Magnetic moments of NaGdTi2O6 (Pmn21)

The starting structure is Materials Project mp-1221012.

Method
VASP relaxed the atoms and the lattice in PBE+U, with PBE PAW potentials (O, Na_pv, Ti_pv, Gd), a 520 eV cutoff, Gaussian smearing of 0.05 eV, U = 6 eV on Gd f and 3×4×4 k-points along the computed cell's own vectors. The spins are collinear and spin–orbit coupling is left out, so no moment has an orbital part. An atom's moment is the part within a sphere round it, so the atoms' moments needn't add up to the cell's. In a test, a search of spin orders like the one below ended with antiparallel spins for three in four known antiferromagnets, and with parallel ones for seven in eight ferromagnets.

Computing times, on virtual CPUs of a shared Intel Xeon server
Method | k-points | Work | Runs | Total CPU time
PBE+U (VASP) | 3×4×4 | 1 cell of 20 atoms, relaxed | 3 | 97 min
A total includes any relaxation, mostly from another method's geometry, and further runs for band edges, spin states, other properties or references, whose cells and meshes can differ.

The PBE+U formation energy is against the pure elements, each relaxed by the same method. It includes the fitted corrections of Wang et al. (2021) that the Materials Project uses: −0.687 eV for each O. In a test on known compounds, such values lay typically 0.05 eV per atom from measured enthalpies, and over 0.18 in one case of ten. It doesn't show whether the crystal is stable against other compounds.

Structure
The crystal is orthorhombic, Pmn21 (No. 31), with a = 7.666 Å, b = 5.562 Å, c = 5.388 Å. These and the sites are of the conventional cell, and the computed one has 20 atoms.

Element | Site | Position | Spin moment in PBE+U (μB)
O | 2a | 0, 0.2300, 0.4246 | −0.01
O | 2a | 0, 0.7271, 0.0881 | −0.01
O | 4b | 0.2975, 0.4477, 0.1929 | −0.01
O | 4b | 0.2127, 0.0402, 0.7769 | −0.01
Na | 2a | 0, 0.2782, 0.9997 | 0.00
Ti | 4b | 0.2533, 0.7335, 0.0168 | 0.00
Gd | 2a | 0, 0.8170, 0.5144 | 6.84

Results
Property | Method and value
Net spin moment of the 20-atom cell | PBE+U gives 14.00 μB
Formation energy | PBE+U gives −3.420 eV/atom
Volume | PBE+U gives 11.49 Å³ per atom

In PBE+U the state given has parallel spins, and a gap at the computed k-points. Its spins started with sizes of 0.6 μB on Ti and 7 μB on Gd. The crystal was first relaxed from a start with parallel spins, and one other pattern of signs was then tried at that geometry. The first state is the one given. The other had antiparallel spins that cancel, and lay within 1 meV per atom of Gd of it, above or below. So small a difference leaves the true order open. The relaxation kept the symmetry of the atoms and their starting spins. Any distortions of under 0.02 Å were then averaged out.